Relaxed structures: Co3Pd3Ni2

In Co3Pd3Ni2, every Pd atom was replaced by Cu, Ru or Pt. Each began in the structure of Co3Pd3Ni2, and the atoms and the lattice relaxed within its symmetry.

Co3Cu3Ni2 (Pmm2), held on the lattice of Co3Pd3Ni2, spin-polarized, relaxed in PBEsol (VASP):
{"group": "Pmm2", "cell": {"a": 2.608, "b": 3.56, "c": 10.433}, "sites": [["Co", "1a", 0, 0, 0.2517], ["Co", "1a", 0, 0, 0.5047], ["Co", "1d", 0.5, 0.5, 0.6194], ["Cu", "1a", 0, 0, 0.7516], ["Cu", "1d", 0.5, 0.5, 0.1232], ["Cu", "1d", 0.5, 0.5, 0.3749], ["Ni", "1a", 0, 0, 0.9989], ["Ni", "1d", 0.5, 0.5, 0.8755]]}
